Relaxed structures: K3NiO2

Films of K3NiO2 with (100) faces were cut to different thicknesses. Each has the bulk's composition, and bare surfaces. The in-plane lattice was held at the bulk's, and all atoms relaxed.

K3NiO2 (P42/mnm), spin-polarized, relaxed in r2SCAN+rVV10:
{"group": "P4_2/mnm", "cell": {"a": 6.026, "c": 6.799}, "sites": [["K", "2a", 0, 0, 0], ["K", "4d", 0, 0.5, 0.25], ["Ni", "2b", 0, 0, 0.5], ["O", "4f", 0.2052, 0.7948, 0.5]]}

The (100) surface of K3NiO2 (P42/mnm), 6.0 Å film, spin-polarized, relaxed in r2SCAN:
12
Lattice="6.0477 0 0 0 6.9011 0 0 0 18.4647" pbc="T T F"
O 4.238 0 6.973
K 3.345 3.451 7.067
K 6.032 1.538 7.931
K 6.032 5.363 7.931
Ni 2.885 0 8.019
O 4.683 3.451 9.148
O 1.659 0 9.317
Ni 5.908 3.451 10.446
K 3.008 1.913 10.534
K 3.008 4.988 10.534
K 0.321 0 11.398
O 1.214 3.451 11.491

The (100) surface of K3NiO2 (P42/mnm), 6.0 Å film, spin-polarized, relaxed in PBEsol:
12
Lattice="6.0013 0 0 0 6.9112 0 0 0 18.4647" pbc="T T F"
O 4.199 0 7.006
K 3.267 3.456 7.102
K 0 1.533 7.917
K 0 5.378 7.917
Ni 2.893 0 8.094
O 4.644 3.456 9.116
O 1.644 0 9.348
Ni 5.894 3.456 10.371
K 3 1.923 10.548
K 3 4.988 10.548
K 0.266 0 11.363
O 1.199 3.456 11.458

The (100) surface of K3NiO2 (P42/mnm), 6.0 Å film, spin-polarized, relaxed in r2SCAN+rVV10:
12
Lattice="6.0263 0 0 0 6.7992 0 0 0 18.4647" pbc="T T F"
O 4.221 0 6.961
K 3.332 3.4 7.068
K 6.016 1.527 7.921
K 6.016 5.272 7.921
Ni 2.872 0 8.011
O 4.661 3.4 9.159
O 1.648 0 9.306
K 3.003 1.872 10.544
Ni 5.885 3.4 10.454
K 3.003 4.927 10.544
K 0.319 0 11.397
O 1.208 3.4 11.504

The (100) surface of K3NiO2 (P42/mnm), 9.0 Å film, spin-polarized, relaxed in r2SCAN:
18
Lattice="6.0477 0 0 0 6.9011 0 0 0 21.4654" pbc="T T F"
O 4.67 0 7.018
K 3.592 3.451 7.312
K 0.327 1.638 7.79
K 0.327 5.263 7.79
Ni 3.231 0 7.95
O 1.877 0 9.08
O 5.012 3.451 9.317
K 0 0 10.733
K 3.024 1.809 10.733
Ni 0 3.451 10.733
K 3.024 5.092 10.733
O 1.036 3.451 12.148
O 4.171 0 12.385
Ni 2.817 0 13.516
K 5.72 1.638 13.675
K 5.72 5.263 13.675
K 2.455 3.451 14.154
O 1.378 0 14.448

The (100) surface of K3NiO2 (P42/mnm), 9.0 Å film, spin-polarized, relaxed in PBEsol:
18
Lattice="6.0013 0 0 0 6.9112 0 0 0 21.4654" pbc="T T F"
O 4.637 0 7.037
K 3.555 3.456 7.334
K 0.328 1.635 7.816
K 0.328 5.276 7.816
Ni 3.237 0 7.997
O 1.875 0 9.088
O 4.973 3.456 9.311
K 0 0 10.733
K 3.001 1.817 10.733
Ni 0 3.456 10.733
K 3.001 5.094 10.733
O 1.028 3.456 12.154
O 4.126 0 12.377
Ni 2.765 0 13.468
K 5.673 1.635 13.649
K 5.673 5.276 13.649
K 2.447 3.456 14.131
O 1.364 0 14.428

The (100) surface of K3NiO2 (P42/mnm), 9.0 Å film, spin-polarized, relaxed in r2SCAN+rVV10:
18
Lattice="6.0263 0 0 0 6.7992 0 0 0 21.4654" pbc="T T F"
O 4.659 0 7.018
K 3.588 3.4 7.299
K 0.336 1.629 7.8
K 0.336 5.17 7.8
Ni 3.228 0 7.959
O 1.876 0 9.087
O 4.979 3.4 9.328
K 0 0 10.733
K 3.013 1.793 10.733
Ni 0 3.4 10.733
K 3.013 5.006 10.733
O 1.047 3.4 12.137
O 4.15 0 12.378
Ni 2.798 0 13.507
K 5.69 1.629 13.665
K 5.69 5.17 13.665
K 2.438 3.4 14.166
O 1.367 0 14.448

The (100) surface of K3NiO2 (P42/mnm), 12.0 Å film, spin-polarized, relaxed in r2SCAN:
24
Lattice="6.0477 0 0 0 6.9011 0 0 0 24.466" pbc="T T F"
O 4.551 0 7.201
K 3.429 3.451 7.321
K 0.231 1.681 7.742
K 0.231 5.22 7.742
Ni 3.064 0 8.04
O 1.684 0 9.115
O 4.845 3.451 9.297
K 5.58 0 10.441
Ni 5.96 3.451 10.647
K 2.839 1.794 10.797
K 2.839 5.107 10.797
O 1.033 3.451 11.993
O 4.057 0 12.473
K 5.862 1.656 13.669
K 5.862 5.245 13.669
Ni 2.936 0 13.819
K 2.556 3.451 14.025
O 1.821 0 15.169
O 4.708 3.451 15.351
Ni 0.04 3.451 16.426
K 3.255 1.769 16.724
K 3.255 5.132 16.724
K 0.406 0 17.145
O 1.527 3.451 17.265

The (100) surface of K3NiO2 (P42/mnm), 12.0 Å film, spin-polarized, relaxed in PBEsol:
24
Lattice="6.0013 0 0 0 6.9112 0 0 0 24.466" pbc="T T F"
O 4.514 0 7.219
K 3.413 3.456 7.316
K 0.239 1.663 7.762
K 0.239 5.248 7.762
Ni 3.066 0 8.104
O 1.672 0 9.149
O 4.808 3.456 9.291
K 5.536 0 10.467
Ni 5.903 3.456 10.641
K 2.803 1.791 10.81
K 2.803 5.12 10.81
O 1.012 3.456 11.983
O 4.012 0 12.483
K 5.804 1.665 13.656
K 5.804 5.246 13.656
Ni 2.902 0 13.825
K 2.536 3.456 13.999
O 1.808 0 15.175
O 4.672 3.456 15.317
Ni 0.065 3.456 16.362
K 3.239 1.793 16.704
K 3.239 5.118 16.704
K 0.412 0 17.15
O 1.514 3.456 17.247

The (100) surface of K3NiO2 (P42/mnm), 12.0 Å film, spin-polarized, relaxed in r2SCAN+rVV10:
24
Lattice="6.0263 0 0 0 6.7992 0 0 0 24.466" pbc="T T F"
O 4.54 0 7.202
K 3.416 3.4 7.326
K 0.236 1.672 7.762
K 0.236 5.127 7.762
Ni 3.057 0 8.047
O 1.681 0 9.126
O 4.807 3.4 9.317
K 5.56 0 10.445
Ni 5.929 3.4 10.661
K 2.834 1.774 10.8
K 2.834 5.026 10.8
O 1.029 3.4 11.997
O 4.042 0 12.469
K 5.847 1.626 13.666
K 5.847 5.173 13.666
Ni 2.916 0 13.805
K 2.547 3.4 14.021
O 1.794 0 15.149
O 4.694 3.4 15.34
Ni 0.044 3.4 16.419
K 3.249 1.728 16.704
K 3.249 5.072 16.704
K 0.403 0 17.14
O 1.527 3.4 17.264
